Th4N2Sb2SO (C222)

Th4N2Sb2SO was modelled from Th2NBiO (I-4m2) by replacing 50% of the O by S in an ordered pattern, then replacing Bi by Sb.

Structure relaxed by r2SCAN in the program VASP. Relaxed separately: the hybrid HSE06 (VASP) and PBEsol (VASP).

Computing times, on virtual CPUs of a shared Intel Xeon server
Method | k-points | One run
r2SCAN (VASP) | 5×4×5 | 4.6 min on 2 CPUs
PBEsol (VASP) | 5×4×5 | 4.6 min on 1 CPU
LAK (VASP) | 5×4×5 | 4 min on 4 CPUs
v2-sregTM (VASP) | 5×4×5 | 5.6 min on 1 CPU
HSE06 (VASP) | 2×2×2 | 6.9 min on 8 CPUs
sX-LDA (VASP) | 3×3×3 | 4.4 min on 16 CPUs
One run is the wall time to compute the 10-atom cell from scratch, at fixed geometry with those k-points, plus any analysis of its bands, orbitals and charges, which differs between methods. Semilocal runs correct the energies, forces and stresses of HSE06 (VASP) for a coarse k-mesh, and a single run's time leaves them out.

Spin-orbit coupling is left out of the properties listed below, though the crystal holds Sb and Th. The formation energy's elemental references include the S8 molecule. Optical values are for the mean permittivity over polarisations, from direct transitions, broadened by 0.1 eV or more, and lack excitons, local fields and phonons. They have a k-mesh of their own (8×6×8), which can leave them a few per cent off. For HSE06 they come from its own bands, often on a coarser mesh. The onset of absorption is not the band gap. In tests on known crystals, it was typically 23% too low in PBEsol and 8% too low in r2SCAN, but 9% too high with the hybrid HSE06. The HSE06 k-mesh is coarse, which can put its gap about 0.1 eV off.

Band gap (eV): r2SCAN gives 0.58, HSE06 gives 0.78, PBEsol gives 0.19
Formation energy (eV/atom): r2SCAN gives −1.985, HSE06 gives −1.881, PBEsol gives −1.785
Volume per atom (Å³): r2SCAN gives 22.93, HSE06 gives 22.67, PBEsol gives 22.10
Onset of strong absorption (10 per μm), in eV: r2SCAN gives 1.24, HSE06 gives 1.38, PBEsol gives 0.87

In r2SCAN the gap is direct; the valence edge is mainly Sb p and Th f; the conduction edge is mainly Th d and Th f.

At 0 K, the machine-learned potential MACE-MPA-0 finds no imaginary vibration in a supercell of 80 atoms.

The crystal is orthorhombic (C222). Its primitive cell in JSON:
{"lattice_angstrom": [[0.0, 0.0, -5.9034], [5.9045, 0.0, 0.0], [0.0, -6.5786, 2.9517]], "species": ["N", "N", "S", "O", "Sb", "Sb", "Th", "Th", "Th", "Th"], "fractional": [[0.0, 0.75, 0.5], [0.5, 0.25, 0.5], [0.5, 0.75, 0.5], [0.0, 0.25, 0.5], [0.0, 0.9964, 0.0], [0.5, 0.5036, 0.0], [0.1333, 0.4823, 0.3019], [0.6686, 0.0177, 0.3019], [0.3314, 0.0177, 0.6981], [0.8667, 0.4823, 0.6981]]}